Computed properties of SrYLuH8 (Pmmm)

SrYLuH8 was derived from SrY2F8 (P4/mmm) by replacing F by H, then making a 1 + 1 superlattice of Y and Lu (100) planes (on the ordered crystal's own axes).

Method
Structure relaxed by r2SCAN in the program VASP. Relaxed separately: PBEsol (GPAW) and the machine-learned potential PET-OMAD-S.

Computing times, on virtual CPUs of a shared Intel Xeon server
Method | k-points | One run
r2SCAN (VASP) | 5×5×5 | not given
r2SCAN (GPAW) | 5×5×5 | 4.1 min on 2 CPUs
PBEsol (GPAW) | 5×5×5 | 91 s on 2 CPUs
rSCAN (GPAW) | 5×5×5 | 3.1 min on 2 CPUs
PET-OMAD-S | n/a | under 1 s on 1 CPU
One run is the wall time to compute the 11-atom cell from scratch, at fixed geometry with those k-points, plus any analysis of its bands, orbitals and charges, which differs between methods.

A machine-learned potential finds that this structure, once disturbed, distorts and gains at least 11 meV per atom.

Structure
The crystal is orthorhombic (Pmmm). Its primitive cell in JSON:
{"lattice_angstrom": [[-5.1352, 0.0, 0.0], [0.0, 0.0, -5.2301], [0.0, -5.8162, 0.0]], "species": ["H", "H", "H", "H", "H", "H", "H", "H", "Sr", "Lu", "Y"], "fractional": [[0.2489, 0.7599, 0.2924], [0.7511, 0.2401, 0.7076], [0.2489, 0.2401, 0.2924], [0.7511, 0.7599, 0.7076], [0.7511, 0.2401, 0.2924], [0.2489, 0.7599, 0.7076], [0.7511, 0.7599, 0.2924], [0.2489, 0.2401, 0.7076], [0.0, 0.0, 0.0], [0.5, 0.0, 0.5], [0.0, 0.5, 0.5]]}

Sr has 8 H at 2.47 Å; Y has 8 H at 2.22 Å; Lu has 8 H at 2.17 Å.

Properties
Property | r2SCAN | PBEsol | PET-OMAD-S
Formation energy (eV/atom) | −0.486 | −0.407 | −0.370
Volume per atom (Å³) | 14.20 | 13.79 | 13.68
Bulk modulus (GPa) | n/a | n/a | 43

It has no band gap in r2SCAN.

Stability
At 0 K, PET-OMAD-S finds it unstable, with imaginary vibration at the zone centre (down to 324i cm⁻¹).